Relaxed structures: MnTe

Films of MnTe with (11-20) faces were cut to different thicknesses. Each has the bulk's composition, and bare surfaces. The in-plane lattice was held at the bulk's, and all atoms relaxed.

The (11-20) surface of MnTe (P63/mmc), 4.1 Å film, spin-polarized, not the ground state, relaxed in PBEsol (VASP):
8
Lattice="5.679 0 0 0 7.1316 0 0 0 15.0714" pbc="T T F"
Te 4.259 1.783 6.077
Te 1.42 5.349 6.077
Mn 0 0 7.536
Mn 2.839 0 7.536
Mn 0 3.566 7.536
Mn 2.839 3.566 7.536
Te 1.42 1.783 8.994
Te 4.259 5.349 8.994

The (11-20) surface of MnTe (P63/mmc), 6.2 Å film, spin-polarized, not the ground state, relaxed in PBEsol (VASP):
12
Lattice="5.679 0 0 0 7.1316 0 0 0 17.1427" pbc="T T F"
Te 4.259 1.339 6.376
Te 1.42 5.793 6.376
Mn 0 3.566 6.726
Mn 2.839 3.566 6.726
Mn 0 0 8.571
Mn 2.839 0 8.571
Te 1.42 2.29 8.571
Te 4.259 4.841 8.571
Mn 0 3.566 10.416
Mn 2.839 3.566 10.416
Te 4.259 1.339 10.767
Te 1.42 5.793 10.767

The (11-20) surface of MnTe (P63/mmc), 8.3 Å film, spin-polarized, not the ground state, relaxed in PBEsol (VASP):
16
Lattice="5.679 0 0 0 7.1316 0 0 0 19.2141" pbc="T T F"
Te 4.259 1.362 6.289
Te 1.42 5.77 6.289
Mn 0 3.566 6.914
Mn 2.839 3.566 6.914
Mn 0 0 8.273
Mn 2.839 0 8.273
Te 1.42 2.318 8.808
Te 4.259 4.814 8.808
Te 4.259 1.248 10.406
Te 1.42 5.884 10.406
Mn 0 3.566 10.941
Mn 2.839 3.566 10.941
Mn 0 0 12.3
Mn 2.839 0 12.3
Te 1.42 2.204 12.925
Te 4.259 4.927 12.925
